Relaxed structures: TaMoS3Se

In TaMoS3Se, one S atom in 18 (site 1 of 3) was replaced by F, Cl or I. All runs used one cell of 36 atoms, in which the atoms and the lattice relaxed.

F substituting for S (site 1 of 3) in TaMoS3Se (Cm), 1 in 18, relaxed in r2SCAN+D3(BJ):
36
Lattice="5.4487 -4.9066 5.5883 -5.4487 -4.9066 -5.5883 6.968 -4.9066 -5.656" pbc="T T T"
F 2.456 -9.813 -9.17
Ta 1.151 -8.21 -8.412
S 5.615 -13.106 -6.784
S 5.633 -9.813 -6.763
S -0.592 -8.156 -6.755
S 5.615 -6.521 -6.784
S 2.465 -8.192 -6.368
Mo 0.807 -9.813 -5.669
Mo 0.827 -6.543 -5.633
Mo -5.443 -4.907 -5.586
Se 5.07 -11.452 -4.005
Se 5.07 -8.174 -4.005
Se -1.13 -6.541 -3.994
Se 5.025 -4.907 -4.026
S 8.253 -11.503 -3.583
S 2.048 -9.813 -3.582
S 8.253 -8.124 -3.583
S 2.058 -6.549 -3.553
S 2.058 -3.265 -3.553
Ta 6.667 -9.813 -2.836
Ta 0.438 -8.181 -2.8
Ta 6.6 -6.51 -2.824
Ta 0.437 -4.907 -2.781
S 4.892 -9.813 -1.151
S 4.856 -6.564 -1.167
S 7.913 -6.528 -0.78
S 7.916 -9.813 -0.736
S 1.678 -8.215 -0.675
S 1.681 -4.907 -0.686
S 1.678 -1.599 -0.675
Mo 6.276 -8.177 -0.045
Mo 0.043 -6.578 0.003
Mo 0.043 -3.236 0.003
Se 4.319 -8.179 1.594
Se 4.316 -4.907 1.579
Ta 5.887 -6.539 2.788

F substituting for S (site 1 of 3) in TaMoS3Se (Cm), 1 in 18, relaxed in rVV10:
36
Lattice="5.4873 -4.9761 5.6656 -5.4873 -4.9761 -5.6656 7.0199 -4.9761 -5.7368" pbc="T T T"
F 2.491 -9.952 -9.295
Ta 1.164 -8.32 -8.526
S 5.642 -13.289 -6.881
S 5.662 -9.952 -6.859
S -0.608 -8.274 -6.851
S 5.642 -6.616 -6.881
S 2.5 -8.31 -6.458
Mo 0.816 -9.952 -5.748
Mo 0.836 -6.636 -5.719
Se 5.088 -11.613 -4.065
Se 5.088 -8.292 -4.065
Se -1.157 -6.634 -4.051
Se 5.05 -4.976 -4.085
S 8.326 -11.664 -3.637
S 2.075 -9.952 -3.631
S 8.326 -8.241 -3.637
S 2.081 -6.642 -3.605
S 2.081 -3.31 -3.605
Ta 6.717 -9.952 -2.868
Ta 6.651 -6.609 -2.86
Ta 0.442 -8.3 -2.83
Ta 0.442 -4.976 -2.815
S 4.913 -9.952 -1.17
S 4.88 -6.654 -1.185
S 7.988 -6.618 -0.792
S 7.992 -9.952 -0.749
S 1.71 -8.33 -0.685
S 1.709 -4.976 -0.696
S 1.71 -1.622 -0.685
Mo 6.324 -8.292 -0.053
Mo 0.011 -9.952 -0.009
Mo 0.046 -6.671 0
Mo 0.046 -3.281 0
Se 4.33 -8.294 1.615
Se 4.326 -4.976 1.602
Ta 5.929 -6.629 2.835

Cl substituting for S (site 1 of 3) in TaMoS3Se (Cm), 1 in 18, relaxed in r2SCAN+D3(BJ):
36
Lattice="5.4372 -4.9272 5.5854 -5.4372 -4.9272 -5.5854 7.001 -4.9272 -5.6981" pbc="T T T"
Cl 2.896 -9.854 -9.185
Ta 1.182 -8.19 -8.419
S 5.651 -13.148 -6.831
S 5.661 -9.854 -6.814
S -0.585 -8.204 -6.773
S 5.651 -6.56 -6.831
S 2.464 -8.212 -6.349
Mo 0.812 -9.854 -5.67
Mo 0.821 -6.57 -5.661
Se 5.078 -11.497 -4.058
Se 5.078 -8.212 -4.058
Se 5.125 -4.927 -4.065
Se -1.122 -6.576 -4.012
S 8.264 -11.505 -3.614
S 2.054 -9.854 -3.589
S 8.264 -8.204 -3.614
S 2.048 -6.573 -3.572
S 2.048 -3.281 -3.572
Ta 6.645 -9.854 -2.847
Ta 0.434 -8.227 -2.809
Ta 6.619 -6.592 -2.833
Ta 0.434 -4.927 -2.802
S 4.865 -9.854 -1.18
S 4.852 -6.578 -1.188
S 7.905 -9.854 -0.756
S 7.901 -6.57 -0.764
S 1.686 -8.21 -0.712
S 1.669 -4.927 -0.694
S 1.686 -1.644 -0.712
Mo 6.258 -8.212 -0.076
Mo 0.044 -9.854 -0.042
Mo 0.036 -6.589 0.003
Mo 0.036 -3.265 0.003
Se 4.315 -8.206 1.573
Se 4.298 -4.927 1.564
Ta 5.871 -6.554 2.776

Cl substituting for S (site 1 of 3) in TaMoS3Se (Cm), 1 in 18, relaxed in rVV10:
36
Lattice="5.474 -4.997 5.6603 -5.474 -4.997 -5.6603 7.0557 -4.997 -5.7816" pbc="T T T"
Cl 2.936 -9.994 -9.312
Ta 1.195 -8.303 -8.53
S 5.683 -13.335 -6.932
S 5.693 -9.994 -6.915
S -0.6 -8.32 -6.868
S 5.683 -6.653 -6.932
S 2.502 -8.329 -6.438
Mo 0.823 -9.994 -5.752
Mo 0.833 -6.662 -5.745
Se 5.098 -11.659 -4.121
Se 5.098 -8.33 -4.121
Se -1.146 -6.669 -4.07
Se 5.148 -4.997 -4.126
S 8.337 -11.668 -3.67
S 8.337 -8.32 -3.67
S 2.081 -9.994 -3.639
S 2.076 -6.665 -3.623
S 2.076 -3.329 -3.623
Ta 6.698 -9.994 -2.885
Ta 6.669 -6.688 -2.87
Ta 0.441 -8.342 -2.843
Ta 0.44 -4.997 -2.834
S 4.889 -9.994 -1.201
S 4.874 -6.671 -1.208
S 7.982 -9.994 -0.771
S 7.976 -6.662 -0.778
S 1.717 -8.327 -0.722
S 1.699 -4.997 -0.704
S 1.717 -1.667 -0.722
Mo 6.307 -8.329 -0.085
Mo 0.048 -9.994 -0.048
Mo 0.038 -6.683 -0.002
Mo 0.038 -3.311 -0.002
Se 4.328 -8.322 1.591
Se 4.311 -4.997 1.583
Ta 5.915 -6.649 2.817

I substituting for S (site 1 of 3) in TaMoS3Se (Cm), 1 in 18, relaxed in r2SCAN+D3(BJ):
36
Lattice="5.5108 -4.948 5.5655 -5.5108 -4.948 -5.5655 7.1791 -4.948 -5.756" pbc="T T T"
I 3.282 -9.896 -9.153
Ta 1.238 -8.169 -8.429
S 5.839 -13.19 -6.91
S 5.861 -9.896 -6.889
S 5.839 -6.602 -6.91
S -0.545 -8.246 -6.794
S 2.493 -8.238 -6.333
Mo 0.842 -9.896 -5.665
Mo 0.854 -6.593 -5.69
Se 5.214 -11.538 -4.14
Se 5.214 -8.254 -4.14
Se 5.346 -4.948 -4.133
Se -1.07 -6.615 -4.039
S 8.406 -11.513 -3.649
S 2.092 -9.896 -3.592
S 8.406 -8.279 -3.649
S 2.076 -6.603 -3.585
S 2.076 -3.293 -3.585
Ta 6.753 -9.896 -2.881
Ta 6.749 -6.675 -2.864
Ta 0.458 -8.275 -2.82
Ta 0.469 -4.948 -2.818
S 4.964 -9.896 -1.231
S 4.966 -6.598 -1.229
S 8.021 -9.896 -0.792
S 8.004 -6.606 -0.767
S 1.699 -8.214 -0.731
S 1.672 -4.948 -0.687
S 1.699 -1.682 -0.731
Mo 0.068 -9.896 -0.096
Mo 6.365 -8.251 -0.124
Mo 0.03 -6.606 0.003
Mo 0.03 -3.29 0.003
Se 4.441 -8.229 1.526
Se 4.389 -4.948 1.529
Ta 5.969 -6.568 2.746

I substituting for S (site 1 of 3) in TaMoS3Se (Cm), 1 in 18, relaxed in rVV10:
36
Lattice="5.5378 -5.0182 5.6332 -5.5378 -5.0182 -5.6332 7.2358 -5.0182 -5.8474" pbc="T T T"
I 3.327 -10.036 -9.276
Ta 1.252 -8.286 -8.538
S 5.874 -13.377 -7.022
S 5.9 -10.036 -6.999
S 5.874 -6.695 -7.022
S -0.557 -8.361 -6.889
S 2.537 -8.354 -6.422
Mo 0.859 -10.036 -5.751
Mo 0.875 -6.682 -5.773
Se 5.232 -11.701 -4.214
Se 5.232 -8.372 -4.214
Se 5.362 -5.018 -4.204
Se -1.084 -6.709 -4.098
S 8.474 -11.679 -3.71
S 8.474 -8.394 -3.71
S 2.124 -10.036 -3.644
S 2.112 -6.695 -3.634
S 2.112 -3.341 -3.634
Ta 6.804 -10.036 -2.933
Ta 0.472 -8.389 -2.854
Ta 6.79 -6.768 -2.904
Ta 0.484 -5.018 -2.847
S 4.987 -10.036 -1.259
S 4.981 -6.694 -1.255
S 8.095 -10.036 -0.814
S 8.074 -6.701 -0.789
S 1.73 -8.334 -0.738
S 1.705 -5.018 -0.693
S 1.73 -1.702 -0.738
Mo 0.067 -10.036 -0.103
Mo 6.413 -8.372 -0.139
Mo 0.033 -6.702 -0.002
Mo 0.033 -3.334 -0.002
Se 4.454 -8.345 1.535
Se 4.399 -5.018 1.539
Ta 6.01 -6.665 2.779
